Al2Zr2Zn (I4/mmm)

This crystal was derived from Mg2Zr2Zn (I4/mmm) by replacing Mg by Al.

Method
r2SCAN: meta-GGA DFT (our DFT code), gave the structure
PBEsol: plane-wave DFT (our DFT code), relaxed for itself

Computing times, on virtual CPUs of a shared AMD EPYC server
Method | k-points | One run
r2SCAN (our DFT code) | 12×12×12 | 56 s on 1 CPU
PBEsol (our DFT code) | 12×12×12 | 37 s on 1 CPU
r2SCAN+rVV10 (VASP) | 12×12×12 | not given
HSE06 (our DFT code) | 10×10×10 | 30 s on 8 CPUs
One run is the wall time to compute the 5-atom cell from scratch, at fixed geometry with those k-points, plus any analysis of its bands, orbitals and charges, which differs between methods.

The plasma energy is the unscreened one, from the bands' slopes on the Fermi surface, which was sampled on a fine grid of its own, and not on the k-mesh. It is not the plasmon's energy, which is shifted by transitions between bands. Among metals that have been measured, Drude fits to optical data mostly come within 10% of such values for simple and noble metals. They are up to about 40% lower for transition metals and their compounds, and lower still for strongly correlated ones. The mean over directions is a root mean square. The product ρλ of resistivity and mean free path follows from the Fermi surface alone, which was sampled on a fine grid of its own, and not on the k-mesh. It assumes one mean free path λ for all electrons, and gives neither ρ nor λ by itself. The smaller it is, the less resistivity a thin film's or wire's surfaces add. As a guide to real films it is rough: among metals that have been measured, fits to resistivity against thickness match it for some, and are larger for most, at times tenfold. The mean over directions is a harmonic one, and can be far from the value in any one direction: here the values in the basal plane and along c differ by a factor of up to 2.1.

Structure
data_Al2Zr2Zn
_symmetry_space_group_name_H-M 'I4/mmm'
_symmetry_Int_Tables_number 139
_cell_length_a 3.165
_cell_length_b 3.165
_cell_length_c 18.103
_cell_angle_alpha 90
_cell_angle_beta 90
_cell_angle_gamma 90
loop_
_atom_site_label
_atom_site_fract_x
_atom_site_fract_y
_atom_site_fract_z
Al1 0 0 0.2068
Zn1 0 0 0
Zr1 0 0 0.3967

Properties
Property | Method and value
Formation energy (eV/atom) | r2SCAN gives −0.319, PBEsol gives −0.301
Volume per atom (Å³) | r2SCAN gives 18.14, PBEsol gives 17.78
Drude plasma energy (mean over directions), in eV | r2SCAN gives 4.59, PBEsol gives 4.53
Resistivity times mean free path, ρλ (mean over directions), in 10⁻¹⁶ Ω m² | r2SCAN gives 11.7, PBEsol gives 11.5

It has no band gap in r2SCAN, and the states at the Fermi level are mainly Zr d. It has none in HSE06 either.

Stability
At 0 K, PBEsol in the program VASP finds no imaginary vibration at the zone centre.